Computed properties of AgLiZnS2 (I-4m2)

This crystal was derived from KLiZnS2 (I-4m2) by replacing K by Ag.

How was it computed?
PBEsol: plane-wave DFT (VASP), gave the structure
HSE06@PBE: hybrid DFT (GPAW), at the PBEsol geometry
PET-OMat-S: machine-learned potential, relaxed for itself

Computing times, on virtual CPUs of a shared server
Method | k-points | One run
PBEsol (VASP) | 7×7×7 | not given
r2SCAN (Quantum ESPRESSO) | 7×7×7 | 3.2 min on 6 CPUs
HSE06@PBE (GPAW) | 4×4×4 | not given
PET-OMat-S | n/a | under 1 s on 1 CPU
One run is the wall time to compute the 5-atom cell from scratch, at fixed geometry with those k-points, plus any analysis of its bands, orbitals and charges, which differs between methods.

A machine-learned potential finds that this structure, once disturbed, distorts and gains at least 194 meV per atom. The formation energy's elemental references include the S8 molecule.

Where are the atoms?
The crystal is tetragonal (I-4m2). Its primitive cell in fractional coordinates:
a, b, c = 3.722, 3.722, 6.618 Å; α, β, γ = 106.33°, 106.33°, 90°
Li 0.75 0.25 0.5
S 0.3686 0.3686 0.7371
S 0.6314 0.6314 0.2629
Ag 0 0 0
Zn 0.25 0.75 0.5

What is known of its stability?
At 0 K, PBEsol finds it unstable, with imaginary vibration at the zone centre (down to 57i cm⁻¹).

What does the calculation predict?
Band gap (eV): PBEsol gives 0.49, HSE06@PBE gives 1.66
Formation energy (eV/atom): PBEsol gives −0.474, PET-OMat-S gives −0.500
Volume per atom (Å³): PBEsol gives 16.83, PET-OMat-S gives 18.06
Harmonic-mean electron mass (m_e): PBEsol gives 0.107
Harmonic-mean hole mass (m_e): PBEsol gives 0.50
Highest TO phonon at Γ (cm⁻¹): PBEsol gives 462, PET-OMat-S gives 438

In PBEsol the gap is indirect; the valence edge is mainly S p; the conduction edge is mainly Ag s and S s.